Crystal record: Zr3Ni20B6 (Fm-3m)

The starting structure is Materials Project mp-1193952.

VASP relaxed the atoms and the lattice in PBE, with PBE PAW potentials (B, Ni_pv, Zr_sv), a 520 eV cutoff, Gaussian smearing of 0.1 eV and 4×4×4 k-points along the computed cell's own vectors. The spins are collinear and spin–orbit coupling is left out, so no moment has an orbital part. An atom's moment is the part within a sphere round it, so the atoms' moments needn't add up to the cell's.

Computing times, on virtual CPUs of a shared Intel Xeon server
Method | k-points | Work | Runs | Total CPU time
PBE (VASP) | 4×4×4 | 1 cell of 29 atoms, relaxed | 2 | 60 min
A total includes any relaxation, mostly from another method's geometry, and further runs for band edges, spin states, other properties or references, whose cells and meshes can differ.

The PBE formation energy is against the pure elements, each relaxed by the same method, and has no fitted corrections. In a test on known compounds, such values lay typically 0.05 eV per atom from measured enthalpies, and over 0.18 in one case of ten. It doesn't show whether the crystal is stable against other compounds.

The crystal is cubic, Fm-3m (No. 225), with a = 10.675 Å. These and the sites are of the conventional cell, and the computed one has 29 atoms.

Element | Site | Position | Spin moment in PBE (μB)
B | 24e | 0, 0, 0.2666 | 0.00
Ni | 32f | 0.1137, 0.1137, 0.3863 | 0.00
Ni | 48h | 0, 0.1724, 0.1724 | 0.00
Zr | 4a | 0, 0, 0 | 0.00
Zr | 8c | 1/4, 1/4, 1/4 | 0.00

Property | Method and value
Net spin moment of the 29-atom cell | PBE gives 0.00 μB
Formation energy | PBE gives −0.434 eV/atom
Volume | PBE gives 10.49 Å³ per atom

In PBE the state given has no atom with a moment of 0.1 μB or more, and no gap or one of under 0.1 eV. Its spins started with sizes of 1.5 μB on Ni. The crystal was relaxed from a start with parallel spins. No antiparallel start was tried, and one might keep its moments. The relaxation kept the symmetry of the atoms and their starting spins. Any distortions of under 0.02 Å were then averaged out.